Relaxed structures from a DFT study of O on N's site in Si2CN4 (Aea2)

They can include metastable forms and reference structures, such as a clean host or a free molecule. Learned potentials proposed many of the starting structures, and made any amorphous part.

A periodic cell (C12N47OSi24, charge +1), relaxed in r2SCAN:
84
Lattice="10.9346 0 0 5.4673 -6.963 -7.2743 5.4673 6.963 -7.2743" pbc="T T T"
C 10.934 0.024 -14.348
C 16.404 -0.002 -14.304
N 13.806 -1.208 -11.864
N 19.297 -1.189 -11.855
C 13.658 -0.013 -11.896
C 19.143 0.007 -11.89
N 13.488 1.181 -11.884
N 19.009 1.205 -11.877
Si 7.681 -4.157 -9.702
Si 13.14 -4.148 -9.7
Si 10.41 -2.818 -9.696
Si 15.86 -2.806 -9.715
Si 11.464 2.813 -9.693
Si 16.938 2.807 -9.709
Si 8.732 4.137 -9.697
Si 14.192 4.145 -9.705
C 16.407 -0.003 -9.455
N 10.777 -1.198 -9.415
N 16.278 -1.203 -9.42
C 10.935 -0.003 -9.446
N 11.093 1.192 -9.418
N 16.536 1.194 -9.422
N 11.621 -3.804 -8.957
N 17.076 -3.804 -8.956
N 8.886 -3.175 -8.953
N 14.351 -3.158 -8.958
N 7.517 3.156 -8.957
N 12.986 3.168 -8.952
N 10.252 3.796 -8.954
N 15.721 3.795 -8.96
Si 11.462 -4.149 -7.277
Si 6.029 -4.011 -7.288
Si 8.744 -2.811 -7.28
Si 14.183 -2.808 -7.283
Si 7.678 2.814 -7.28
Si 13.14 2.818 -7.275
Si 10.412 4.143 -7.275
Si 15.855 4.085 -7.291
N 16.211 5.832 -7.098
N 11.09 -5.769 -6.994
O 5.644 -5.745 -6.986
N 8.305 -1.209 -6.995
N 13.874 -1.181 -6.99
C 8.154 -0.012 -7.027
C 13.713 0.014 -7.026
N 7.988 1.181 -6.996
N 13.562 1.21 -6.997
N 10.782 5.766 -7.002
N 7.521 -3.806 -6.53
N 12.98 -3.784 -6.533
N 10.249 -3.17 -6.531
N 15.702 -3.204 -6.52
N 6.165 3.22 -6.519
N 11.629 3.168 -6.527
N 8.894 3.779 -6.533
N 14.356 3.816 -6.527
Si 13.142 -4.136 -4.857
Si 10.411 -2.821 -4.854
Si 11.462 2.81 -4.853
Si 8.731 4.132 -4.857
Si 7.673 -4.151 -4.838
Si 4.939 -2.819 -4.836
Si 5.995 2.824 -4.843
Si 14.194 4.149 -4.837
N 5.332 -1.196 -4.626
N 10.781 -1.2 -4.577
C 5.468 0.002 -4.649
C 10.934 -0.005 -4.607
N 5.604 1.199 -4.62
N 11.086 1.191 -4.568
N 6.152 -3.801 -4.101
N 11.624 -3.801 -4.107
N 3.421 -3.163 -4.102
N 8.888 -3.175 -4.105
N 7.516 3.16 -4.104
N 12.983 3.163 -4.1
N 4.784 3.804 -4.103
N 10.25 3.795 -4.108
C 2.713 -0.013 -2.17
C 8.219 0.002 -2.182
N 2.869 -1.207 -2.14
N 8.376 -1.193 -2.144
N 2.532 1.18 -2.118
N 8.081 1.199 -2.14

A periodic cell (C12N47OSi24, charge -1), relaxed in r2SCAN:
84
Lattice="10.9346 0 0 5.4673 -6.963 -7.2743 5.4673 6.963 -7.2743" pbc="T T T"
C 16.415 0 -14.298
C 13.676 -0.002 -11.868
C 19.142 0.004 -11.864
N 19.014 1.203 -11.874
N 13.852 -1.194 -11.845
N 19.244 -1.194 -11.773
N 13.524 1.192 -11.811
Si 7.682 -4.16 -9.686
Si 13.141 -4.151 -9.688
Si 10.399 -2.815 -9.68
Si 15.891 -2.846 -9.678
Si 11.48 2.823 -9.687
Si 16.925 2.825 -9.679
Si 8.741 4.147 -9.682
Si 14.208 4.148 -9.688
N 10.785 -1.192 -9.405
N 16.288 -1.216 -9.418
C 10.939 0.003 -9.45
C 16.424 -0.016 -9.448
N 11.092 1.199 -9.423
N 16.563 1.183 -9.42
N 11.621 -3.789 -8.94
N 17.089 -3.846 -8.939
N 8.88 -3.159 -8.933
N 14.359 -3.173 -8.943
N 7.522 3.166 -8.944
N 12.995 3.167 -8.934
N 10.262 3.789 -8.937
N 15.722 3.809 -8.942
Si 5.988 -4.252 -7.255
Si 11.467 -4.137 -7.262
Si 8.714 -2.825 -7.253
Si 14.216 -2.822 -7.264
Si 7.655 2.838 -7.258
Si 13.174 2.842 -7.252
Si 10.411 4.139 -7.261
Si 15.893 4.301 -7.264
N 11.116 -5.77 -6.988
N 8.351 -1.191 -6.978
N 13.881 -1.179 -7.013
C 8.166 0.002 -7.012
C 13.715 0.016 -7.022
N 7.98 1.193 -6.987
N 13.551 1.211 -6.973
N 10.778 5.769 -6.998
O 5.666 -5.782 -6.882
N 5.269 5.906 -6.913
N 7.513 -3.813 -6.512
N 12.977 -3.767 -6.513
N 10.244 -3.174 -6.516
N 15.723 -3.204 -6.522
N 6.153 3.238 -6.521
N 11.638 3.179 -6.518
N 8.902 3.775 -6.507
N 14.366 3.838 -6.513
Si 4.947 -2.824 -4.853
Si 5.989 2.849 -4.859
Si 7.677 -4.153 -4.837
Si 13.154 -4.14 -4.84
Si 10.413 -2.827 -4.836
Si 11.478 2.815 -4.841
Si 8.735 4.14 -4.832
Si 14.2 4.166 -4.837
C 5.467 0.012 -4.652
N 5.31 -1.184 -4.628
N 10.796 -1.203 -4.586
C 10.95 -0.008 -4.607
N 5.623 1.208 -4.627
N 11.104 1.188 -4.598
N 6.167 -3.774 -4.084
N 11.632 -3.802 -4.091
N 3.429 -3.162 -4.088
N 8.897 -3.175 -4.093
N 7.507 3.176 -4.089
N 12.988 3.169 -4.089
N 4.776 3.796 -4.077
N 10.254 3.778 -4.088
N 8.269 -1.21 -2.19
C 2.771 0.002 -2.173
C 8.178 -0.009 -2.188
N 2.699 1.205 -2.182
N 8.026 1.188 -2.152
N 2.92 -1.194 -2.134
C 10.95 -0.061 -0.426

A periodic cell (C12N47OSi24, atomic moments summing to 0.6 μB), relaxed in r2SCAN:
84
Lattice="10.9346 0 0 5.4673 -6.963 -7.2743 5.4673 6.963 -7.2743" pbc="T T T"
C 16.415 0 -14.297
N 13.843 -1.201 -11.856
C 13.674 -0.008 -11.875
C 19.142 0.008 -11.872
N 19.018 1.207 -11.884
N 19.259 -1.19 -11.794
N 13.511 1.186 -11.831
Si 7.687 -4.159 -9.692
Si 13.141 -4.144 -9.692
Si 10.403 -2.812 -9.686
Si 15.881 -2.828 -9.691
Si 11.476 2.819 -9.686
Si 16.93 2.817 -9.686
Si 8.736 4.134 -9.686
Si 14.203 4.145 -9.691
N 10.786 -1.193 -9.399
N 16.305 -1.214 -9.416
C 10.94 0.002 -9.44
C 16.422 -0.012 -9.448
N 11.095 1.198 -9.415
N 16.54 1.189 -9.419
N 11.62 -3.795 -8.947
N 17.08 -3.848 -8.948
N 8.882 -3.163 -8.939
N 14.359 -3.166 -8.947
N 7.52 3.155 -8.944
N 12.994 3.166 -8.939
N 10.259 3.794 -8.943
N 15.73 3.822 -8.945
Si 6.007 -4.168 -7.269
Si 11.469 -4.141 -7.267
Si 8.722 -2.825 -7.261
Si 14.207 -2.811 -7.271
Si 7.667 2.822 -7.262
Si 13.171 2.837 -7.259
Si 10.415 4.141 -7.264
Si 15.882 4.237 -7.27
N 11.116 -5.769 -6.987
N 8.329 -1.206 -6.973
N 13.896 -1.174 -7.001
C 8.152 -0.012 -7.009
C 13.728 0.021 -7.02
N 7.966 1.179 -6.983
N 13.566 1.216 -6.977
N 10.777 5.77 -6.997
O 5.653 -5.763 -6.893
N 5.268 5.888 -6.948
N 7.517 -3.827 -6.517
N 12.981 -3.765 -6.518
N 10.243 -3.179 -6.522
N 15.717 -3.22 -6.523
N 6.163 3.249 -6.523
N 11.642 3.178 -6.521
N 8.903 3.77 -6.514
N 14.365 3.846 -6.517
Si 5.992 2.842 -4.857
Si 7.676 -4.154 -4.83
Si 13.149 -4.134 -4.843
Si 4.949 -2.821 -4.849
Si 10.415 -2.829 -4.845
Si 11.474 2.81 -4.848
Si 8.739 4.134 -4.84
Si 14.202 4.165 -4.831
C 5.467 0.01 -4.656
N 5.32 -1.188 -4.632
N 10.796 -1.206 -4.578
C 10.949 -0.011 -4.609
N 5.612 1.207 -4.63
N 11.101 1.185 -4.585
N 6.16 -3.785 -4.088
N 11.628 -3.805 -4.093
N 3.431 -3.16 -4.093
N 8.898 -3.177 -4.094
N 7.511 3.171 -4.095
N 12.987 3.169 -4.093
N 4.785 3.802 -4.087
N 10.258 3.781 -4.092
N 8.325 -1.198 -2.172
C 2.753 -0.011 -2.173
C 8.199 0.001 -2.187
N 2.633 1.189 -2.154
N 2.882 -1.208 -2.127
N 8.064 1.199 -2.141
C 10.962 0.023 -0.209

A periodic cell (C12N47OSi24, charge +1), relaxed in r2SCAN:
84
Lattice="10.9346 0 0 5.4673 -6.963 -7.2743 5.4673 6.963 -7.2743" pbc="T T T"
C 10.934 -0.012 -14.301
C 16.4 0.018 -14.317
N 13.849 -1.165 -11.883
N 19.327 -1.213 -11.859
C 13.594 0.006 -11.857
C 19.131 -0.025 -11.894
N 18.935 1.164 -11.867
N 13.313 1.184 -11.765
Si 7.681 -4.152 -9.704
Si 13.155 -4.139 -9.697
Si 10.407 -2.828 -9.711
Si 15.889 -2.807 -9.697
Si 11.446 2.808 -9.667
Si 16.935 2.823 -9.704
Si 8.728 4.138 -9.707
Si 14.197 4.147 -9.694
C 10.889 0.009 -9.577
N 10.982 1.215 -9.646
N 10.785 -1.183 -9.477
C 16.42 0.005 -9.462
N 16.293 -1.193 -9.419
N 16.541 1.205 -9.444
N 11.632 -3.78 -8.957
N 17.097 -3.801 -8.954
N 12.97 3.146 -8.979
N 7.523 3.166 -8.957
N 10.262 3.813 -8.968
N 15.713 3.796 -8.957
N 8.891 -3.167 -8.95
N 14.367 -3.158 -8.948
Si 6.002 -4.169 -7.287
Si 11.462 -4.135 -7.28
Si 8.73 -2.801 -7.275
Si 14.203 -2.828 -7.27
Si 7.691 2.822 -7.279
Si 13.14 2.802 -7.284
Si 15.88 4.131 -7.277
Si 10.422 4.166 -7.277
N 13.487 1.165 -7.087
N 5.618 -5.777 -6.981
N 11.026 -5.743 -6.997
N 8.297 -1.197 -6.998
C 8.203 0.006 -7.036
C 13.679 -0.022 -7.032
N 8.105 1.207 -7.011
N 5.312 5.758 -7.001
N 10.832 5.779 -7.027
N 13.872 -1.209 -6.917
N 7.515 -3.804 -6.512
N 12.988 -3.808 -6.532
N 15.737 -3.184 -6.518
N 10.253 -3.144 -6.53
N 6.168 3.161 -6.533
N 11.625 3.166 -6.541
N 8.898 3.819 -6.537
N 14.362 3.764 -6.537
Si 7.728 -4.166 -4.868
Si 13.139 -4.172 -4.858
Si 4.908 -2.77 -4.877
Si 10.414 -2.801 -4.851
Si 6.015 2.813 -4.858
Si 11.459 2.821 -4.857
Si 14.201 4.12 -4.857
Si 8.743 4.152 -4.854
C 5.543 -0.03 -4.59
C 10.9 0.012 -4.599
N 5.682 1.161 -4.616
N 11.051 1.207 -4.594
N 5.421 -1.235 -4.498
N 10.741 -1.183 -4.539
N 11.632 -3.777 -4.107
O 6.173 -3.748 -4.097
N 3.462 -3.22 -4.104
N 8.882 -3.184 -4.101
N 7.523 3.185 -4.102
N 12.981 3.153 -4.108
N 4.783 3.756 -4.107
N 10.259 3.815 -4.105
N 2.887 -1.201 -2.226
N 8.313 -1.206 -2.159
C 2.743 -0.004 -2.213
C 8.194 -0.004 -2.194
N 8.066 1.194 -2.173
N 2.6 1.191 -2.144

A periodic cell (C12N47OSi24, charge -1), relaxed in r2SCAN:
84
Lattice="10.9346 0 0 5.4673 -6.963 -7.2743 5.4673 6.963 -7.2743" pbc="T T T"
C 16.503 -0.123 -14.409
C 10.811 0.103 -14.252
N 13.97 -1.129 -12
C 13.665 0.06 -12.003
N 13.393 1.227 -11.99
C 19.092 -0.028 -11.854
N 19.007 1.175 -11.86
N 19.16 -1.233 -11.788
Si 13.134 -4.146 -9.751
Si 7.641 -4.28 -9.661
Si 15.882 -2.837 -9.715
Si 11.739 2.6 -9.749
Si 16.996 2.808 -9.683
Si 8.895 4.01 -9.715
Si 10.356 -2.867 -9.627
Si 14.283 4.151 -9.642
C 16.397 -0.005 -9.459
N 16.251 -1.203 -9.438
N 16.536 1.195 -9.418
N 10.565 -1.237 -9.269
C 11.036 -0.123 -9.268
N 11.487 0.991 -9.186
N 14.343 -3.192 -9.008
N 7.613 3.09 -8.97
N 10.398 3.553 -9.005
N 11.626 -3.819 -8.947
N 17.062 -3.836 -8.941
N 8.864 -3.343 -8.89
N 15.829 3.839 -8.923
N 13.124 3.176 -8.845
Si 14.096 -2.78 -7.368
Si 11.456 -4.233 -7.274
Si 7.73 2.76 -7.274
Si 10.516 3.999 -7.34
Si 5.907 -4.074 -7.237
Si 8.663 -2.953 -7.206
N 13.5 -1.196 -7.25
Si 13.259 2.799 -7.202
Si 15.939 4.217 -7.249
N 10.915 5.642 -7.163
N 11.172 -5.886 -7.066
C 13.612 -0.001 -7.101
N 8.377 -1.278 -7.002
C 8.18 -0.088 -7.016
N 7.975 1.107 -6.983
N 5.34 5.857 -6.976
N 5.322 -5.651 -6.919
N 13.716 1.187 -6.905
N 15.635 -2.963 -6.637
N 8.99 3.699 -6.557
N 7.404 -3.84 -6.452
N 12.974 -3.817 -6.545
N 10.202 -3.328 -6.493
N 11.711 3.086 -6.495
N 6.233 3.249 -6.525
N 14.438 3.82 -6.465
Si 4.798 -2.394 -5.021
Si 13.182 -4.152 -4.868
N 4.436 -0.736 -4.895
Si 8.803 4.202 -4.901
Si 10.367 -2.913 -4.832
Si 11.493 2.745 -4.828
Si 6.037 2.926 -4.847
Si 14.199 4.136 -4.789
N 10.762 -1.261 -4.668
C 5.079 0.281 -4.743
Si 7.378 -4.004 -4.621
C 10.913 -0.067 -4.634
O 6.295 -2.597 -4.512
N 11.056 1.133 -4.549
N 5.687 1.3 -4.534
N 11.663 -3.804 -4.09
N 3.514 -3.211 -4.147
N 13.021 3.074 -4.071
N 7.549 3.267 -4.126
N 4.798 3.849 -4.057
N 10.296 3.775 -4.119
N 8.874 -3.222 -4.028
N 8.032 1.185 -2.287
C 2.784 -0.143 -2.154
C 8.252 0.002 -2.212
N 3.114 -1.304 -2.103
N 8.478 -1.175 -2.08
N 2.45 1.021 -2.146

A periodic cell (C12N47OSi24, charge -3), relaxed in r2SCAN:
84
Lattice="10.9346 0 0 5.4673 -6.963 -7.2743 5.4673 6.963 -7.2743" pbc="T T T"
C 16.467 -0.026 -14.324
C 10.854 0.13 -14.24
N 13.795 1.19 -12.276
C 13.841 0.004 -12.066
C 19.164 -0.001 -11.883
N 18.985 1.193 -11.912
N 13.914 -1.176 -11.84
N 19.336 -1.201 -11.797
O 11.83 2.719 -11.255
Si 13.111 -4.28 -9.767
Si 7.62 -4.181 -9.652
Si 10.392 -2.914 -9.707
Si 15.819 -2.833 -9.688
Si 11.535 2.711 -9.652
Si 16.904 2.882 -9.675
Si 8.809 4.108 -9.729
Si 14.095 4.266 -9.713
N 10.676 -1.248 -9.558
N 16.141 -1.156 -9.496
C 16.327 0.038 -9.471
C 10.919 -0.077 -9.434
N 16.51 1.235 -9.406
N 11.142 1.099 -9.256
N 14.325 -3.281 -8.993
N 11.624 -3.791 -8.926
N 17.07 -3.733 -8.906
N 8.875 -3.248 -8.921
N 13.03 3.114 -8.908
N 7.511 3.218 -8.942
N 10.293 3.684 -8.939
N 15.692 3.903 -8.948
N 13.404 -1.138 -7.632
Si 14.116 -2.699 -7.37
Si 11.491 -4.15 -7.263
Si 8.712 -2.822 -7.26
C 13.483 0.015 -7.269
Si 7.644 2.851 -7.267
Si 10.433 4.111 -7.281
Si 15.873 4.218 -7.252
Si 5.869 -3.95 -7.184
Si 13.176 2.803 -7.242
N 8.465 -1.157 -7.099
C 8.241 0.028 -7.082
N 11.18 -5.799 -6.992
N 8.053 1.218 -7.043
N 10.807 5.745 -7.029
N 5.297 5.878 -6.961
N 5.492 -5.626 -6.899
N 13.531 1.175 -6.916
N 15.65 -2.821 -6.609
N 7.429 -3.667 -6.472
N 12.978 -3.709 -6.508
N 10.217 -3.237 -6.512
N 6.127 3.172 -6.511
N 11.642 3.158 -6.499
N 8.9 3.796 -6.533
N 14.356 3.819 -6.497
Si 4.35 -1.661 -5.102
Si 7.73 -4.189 -4.864
Si 13.211 -4.081 -4.834
Si 10.402 -2.867 -4.836
Si 6.025 2.613 -4.811
Si 11.465 2.797 -4.83
Si 8.734 4.141 -4.846
Si 14.214 4.112 -4.808
N 10.753 -1.219 -4.632
C 10.919 -0.026 -4.626
N 11.081 1.17 -4.583
N 5.881 1.022 -4.463
N 5.832 -1.352 -4.211
N 11.642 -3.795 -4.09
N 8.916 -3.25 -4.077
N 3.481 -3.148 -4.097
N 12.967 3.159 -4.063
N 7.498 3.256 -4.126
N 4.763 3.642 -4.088
N 10.257 3.778 -4.103
C 6.29 -0.141 -3.943
C 7.483 -0.083 -2.817
N 7.989 -1.22 -2.398
N 7.9 1.072 -2.347
N 3.057 -1.202 -2.082
C 2.756 -0.035 -2.148
N 2.44 1.133 -2.116

A periodic cell (C12N47OSi24, charge -2, atomic moments summing to 0.5 μB), relaxed in r2SCAN:
84
Lattice="10.9346 0 0 5.4673 -6.963 -7.2743 5.4673 6.963 -7.2743" pbc="T T T"
C 16.46 -0.041 -14.328
C 10.848 0.135 -14.247
N 13.754 1.182 -12.259
C 13.815 -0.004 -12.06
C 19.194 0.018 -11.852
N 19.041 1.218 -11.855
N 13.9 -1.185 -11.842
N 19.351 -1.182 -11.788
O 11.815 2.766 -11.256
Si 13.105 -4.293 -9.779
Si 7.618 -4.157 -9.657
Si 10.397 -2.912 -9.707
Si 15.818 -2.814 -9.705
Si 16.899 2.89 -9.68
Si 8.804 4.141 -9.713
Si 14.095 4.265 -9.72
Si 11.548 2.705 -9.646
N 10.707 -1.253 -9.549
N 16.112 -1.141 -9.488
C 16.311 0.052 -9.469
C 10.946 -0.082 -9.429
N 16.506 1.246 -9.405
N 11.17 1.095 -9.257
N 14.323 -3.286 -9.001
N 7.515 3.228 -8.96
N 10.291 3.683 -8.958
N 15.693 3.92 -8.956
N 11.624 -3.806 -8.931
N 17.065 -3.709 -8.906
N 8.877 -3.239 -8.922
N 13.039 3.112 -8.904
N 13.47 -1.162 -7.463
Si 14.099 -2.757 -7.389
Si 11.475 -4.173 -7.27
Si 8.715 -2.815 -7.261
Si 7.644 2.851 -7.28
Si 10.434 4.1 -7.29
Si 15.871 4.228 -7.258
Si 5.887 -3.972 -7.198
C 13.53 0.015 -7.183
Si 13.183 2.812 -7.237
N 8.464 -1.154 -7.091
C 8.235 0.03 -7.088
N 8.035 1.218 -7.055
N 11.159 -5.812 -6.985
N 10.816 5.729 -7.045
N 5.306 5.885 -6.968
N 5.468 -5.618 -6.906
N 13.563 1.188 -6.883
N 15.634 -2.864 -6.587
N 7.426 -3.663 -6.471
N 12.976 -3.75 -6.516
N 10.22 -3.239 -6.518
N 11.641 3.145 -6.508
N 6.126 3.179 -6.522
N 8.9 3.792 -6.545
N 14.355 3.841 -6.498
Si 4.478 -1.918 -5.071
Si 7.729 -4.192 -4.861
Si 8.731 4.14 -4.86
Si 13.193 -4.097 -4.841
Si 10.401 -2.862 -4.844
Si 6.02 2.639 -4.825
Si 11.464 2.799 -4.835
Si 14.214 4.127 -4.808
N 10.761 -1.217 -4.637
C 10.92 -0.023 -4.624
N 11.088 1.172 -4.571
N 5.842 1.032 -4.482
N 5.798 -1.322 -4.226
N 11.647 -3.787 -4.095
N 8.922 -3.257 -4.082
N 3.457 -3.085 -4.12
N 7.5 3.241 -4.136
N 12.962 3.177 -4.067
N 4.763 3.649 -4.09
N 10.254 3.782 -4.112
C 6.263 -0.101 -3.958
C 7.464 -0.083 -2.843
N 7.934 -1.242 -2.453
N 7.897 1.058 -2.362
N 3.066 -1.173 -2.095
C 2.749 -0.01 -2.143
N 2.42 1.153 -2.118

A periodic cell (C12N47OSi24, atomic moments summing to 0.5 μB), relaxed in r2SCAN:
84
Lattice="10.9346 0 0 5.4673 -6.963 -7.2743 5.4673 6.963 -7.2743" pbc="T T T"
C 16.423 -0.013 -14.322
C 10.9 0.053 -14.347
N 13.885 -1.11 -11.944
C 13.54 0.043 -11.91
C 19.104 -0.009 -11.872
N 18.932 1.184 -11.858
N 19.264 -1.203 -11.818
N 13.162 1.195 -11.814
Si 7.675 -4.185 -9.719
Si 13.176 -4.179 -9.735
Si 10.434 -2.883 -9.709
Si 15.883 -2.789 -9.719
Si 16.942 2.852 -9.728
Si 8.796 4.097 -9.718
Si 14.158 4.074 -9.713
C 16.381 0.031 -9.488
N 16.527 1.227 -9.513
Si 11.409 2.477 -9.482
N 10.814 -1.279 -9.399
N 16.225 -1.164 -9.404
N 11.649 -3.874 -8.975
N 17.097 -3.773 -8.99
N 8.915 -3.238 -8.979
N 14.365 -3.178 -8.981
C 10.981 -0.156 -8.996
N 7.53 3.175 -8.974
N 15.711 3.813 -8.979
N 12.993 3.058 -8.942
N 10.268 3.688 -8.931
N 11.156 0.985 -8.61
Si 11.484 -4.171 -7.284
Si 5.987 -4.114 -7.32
Si 8.751 -2.831 -7.322
Si 14.184 -2.796 -7.317
Si 7.69 2.827 -7.292
Si 10.441 4.122 -7.283
Si 15.885 4.186 -7.306
Si 13.188 2.806 -7.246
N 8.347 -1.206 -7.082
N 13.726 -1.187 -7.07
C 8.188 -0.008 -7.084
N 5.344 5.814 -7.065
N 10.824 5.754 -7.085
N 11.081 -5.777 -6.951
N 5.512 -5.706 -7.018
C 13.694 0.019 -6.998
N 8.015 1.185 -7.029
N 13.664 1.218 -6.859
N 7.539 -3.827 -6.597
N 13.009 -3.808 -6.551
N 10.269 -3.164 -6.558
N 15.73 -3.085 -6.59
N 6.174 3.218 -6.555
N 11.664 3.181 -6.515
N 8.914 3.792 -6.537
N 14.38 3.845 -6.539
Si 7.661 -4.121 -4.919
Si 13.163 -4.144 -4.869
Si 10.405 -2.812 -4.875
Si 4.921 -2.711 -4.927
Si 11.475 2.828 -4.853
Si 6.036 2.877 -4.879
Si 8.755 4.196 -4.874
Si 14.206 4.151 -4.853
N 10.66 -1.165 -4.598
N 5.135 -1.085 -4.611
C 10.867 0.024 -4.62
C 5.441 0.08 -4.634
N 5.735 1.244 -4.59
N 11.053 1.214 -4.576
O 6.245 -3.493 -4.327
N 11.655 -3.735 -4.125
N 3.489 -3.218 -4.128
N 8.901 -3.25 -4.124
N 13.006 3.141 -4.117
N 7.541 3.233 -4.117
N 4.799 3.804 -4.122
N 10.274 3.848 -4.127
C 8.187 -0.055 -2.274
N 8.124 1.153 -2.264
N 8.246 -1.261 -2.236
N 3.025 -1.219 -2.187
C 2.762 -0.043 -2.208
N 2.495 1.135 -2.169

A periodic cell (C12N47OSi24, atomic moments summing to 0.6 μB), relaxed in r2SCAN:
84
Lattice="10.9346 0 0 5.4673 -6.963 -7.2743 5.4673 6.963 -7.2743" pbc="T T T"
C 21.514 0.106 -14.382
C 16.42 -0.004 -14.295
N 13.818 -1.196 -11.852
C 13.688 0.002 -11.885
C 19.159 0.013 -11.873
N 13.564 1.201 -11.851
N 19 1.207 -11.865
N 19.322 -1.181 -11.814
Si 7.688 -4.152 -9.699
Si 13.146 -4.149 -9.697
Si 10.415 -2.83 -9.69
Si 15.888 -2.818 -9.688
Si 11.485 2.802 -9.683
Si 16.936 2.826 -9.685
Si 8.752 4.143 -9.69
Si 14.204 4.151 -9.688
N 10.818 -1.213 -9.417
N 16.306 -1.204 -9.408
C 10.958 -0.016 -9.446
C 16.423 -0.002 -9.446
N 11.1 1.181 -9.413
N 16.545 1.198 -9.422
N 14.36 -3.162 -8.951
N 11.626 -3.812 -8.944
N 17.088 -3.833 -8.947
N 8.89 -3.166 -8.942
N 7.525 3.179 -8.946
N 13.005 3.154 -8.94
N 10.267 3.779 -8.943
N 15.728 3.819 -8.946
Si 6.035 -4.181 -7.273
Si 11.47 -4.148 -7.263
Si 8.74 -2.804 -7.266
Si 14.219 -2.831 -7.269
Si 7.664 2.839 -7.265
Si 13.167 2.819 -7.258
Si 10.423 4.138 -7.267
Si 15.884 4.229 -7.276
N 5.399 5.863 -7.1
O 5.952 -5.833 -7.012
N 11.107 -5.772 -6.975
N 8.374 -1.178 -6.999
N 13.954 -1.187 -6.975
C 8.178 0.012 -7.023
C 13.749 0.003 -7.008
N 7.976 1.2 -6.987
N 13.555 1.193 -6.979
N 10.8 5.763 -7.005
N 7.525 -3.779 -6.514
N 12.98 -3.766 -6.518
N 15.712 -3.294 -6.514
N 10.254 -3.171 -6.52
N 6.157 3.235 -6.517
N 11.64 3.165 -6.519
N 8.906 3.781 -6.52
N 14.369 3.827 -6.522
Si 4.961 -2.848 -4.853
Si 6.001 2.82 -4.853
Si 7.696 -4.145 -4.838
Si 13.146 -4.133 -4.841
Si 10.418 -2.812 -4.843
Si 11.472 2.823 -4.842
Si 8.735 4.144 -4.845
Si 14.209 4.159 -4.84
N 5.376 -1.217 -4.694
C 5.499 -0.016 -4.678
N 10.802 -1.189 -4.589
C 10.946 0.008 -4.603
N 5.626 1.183 -4.619
N 11.091 1.204 -4.556
N 6.171 -3.81 -4.088
N 11.63 -3.785 -4.09
N 3.439 -3.165 -4.097
N 8.9 -3.16 -4.093
N 7.519 3.167 -4.098
N 12.986 3.189 -4.096
N 4.786 3.781 -4.09
N 10.254 3.797 -4.092
C 2.777 0 -2.187
C 8.2 -0.001 -2.178
N 2.629 1.196 -2.181
N 8.087 1.199 -2.161
N 2.939 -1.193 -2.143
N 8.309 -1.201 -2.141

A periodic cell (C12N47OSi24, atomic moments summing to 0.6 μB), relaxed in r2SCAN:
84
Lattice="10.9346 0 0 5.4673 -6.963 -7.2743 5.4673 6.963 -7.2743" pbc="T T T"
C 16.387 -0.015 -14.299
C 11.298 -0.035 -14.216
N 13.75 -1.233 -11.942
C 13.644 -0.035 -11.883
C 19.126 0.002 -11.874
N 18.98 1.198 -11.861
N 19.268 -1.195 -11.818
N 13.532 1.163 -11.765
Si 7.652 -4.165 -9.697
Si 13.132 -4.151 -9.688
Si 10.39 -2.83 -9.682
Si 15.86 -2.81 -9.696
Si 11.471 2.799 -9.683
Si 16.913 2.831 -9.692
Si 8.729 4.125 -9.691
Si 14.191 4.154 -9.702
C 16.377 0.013 -9.463
N 10.746 -1.207 -9.39
N 16.256 -1.187 -9.439
C 10.928 -0.015 -9.426
N 11.106 1.176 -9.396
N 16.494 1.213 -9.427
N 15.716 3.834 -8.951
N 11.612 -3.801 -8.943
N 17.071 -3.796 -8.944
N 8.874 -3.208 -8.941
N 14.339 -3.155 -8.947
N 7.508 3.149 -8.949
N 12.989 3.171 -8.944
N 10.247 3.77 -8.946
Si 5.98 -4.172 -7.276
Si 11.46 -4.159 -7.267
Si 8.703 -2.865 -7.263
Si 14.197 -2.814 -7.263
Si 7.643 2.787 -7.272
Si 13.156 2.831 -7.264
Si 10.396 4.123 -7.268
Si 15.872 4.224 -7.273
O 5.439 -5.74 -7.119
N 16.1 5.9 -7.124
N 11.114 -5.788 -6.989
N 8.273 -1.253 -6.972
N 13.878 -1.18 -6.973
C 8.109 -0.057 -7.025
C 13.704 0.013 -7.013
N 7.927 1.136 -7.019
N 13.533 1.206 -6.99
N 10.72 5.76 -6.997
N 7.506 -3.892 -6.521
N 12.967 -3.773 -6.521
N 10.228 -3.199 -6.523
N 15.711 -3.211 -6.513
N 6.149 3.229 -6.519
N 11.633 3.18 -6.519
N 8.893 3.709 -6.522
N 14.36 3.82 -6.515
Si 10.391 -2.825 -4.851
Si 5.979 2.823 -4.853
Si 8.714 4.108 -4.858
Si 7.67 -4.192 -4.824
Si 13.132 -4.141 -4.847
Si 4.942 -2.831 -4.837
Si 11.455 2.817 -4.845
Si 14.188 4.151 -4.836
N 5.35 -1.209 -4.593
N 10.757 -1.195 -4.611
C 5.465 -0.008 -4.636
C 10.908 0.001 -4.625
N 5.578 1.194 -4.625
N 11.054 1.198 -4.584
N 6.148 -3.819 -4.091
N 11.616 -3.783 -4.096
N 3.419 -3.177 -4.096
N 8.878 -3.188 -4.102
N 7.502 3.144 -4.095
N 12.974 3.162 -4.097
N 4.771 3.794 -4.088
N 10.236 3.796 -4.098
N 8.292 -1.196 -2.215
C 2.707 -0.024 -2.174
C 8.185 0.003 -2.19
N 2.887 -1.214 -2.143
N 2.521 1.168 -2.143
N 8.063 1.201 -2.113
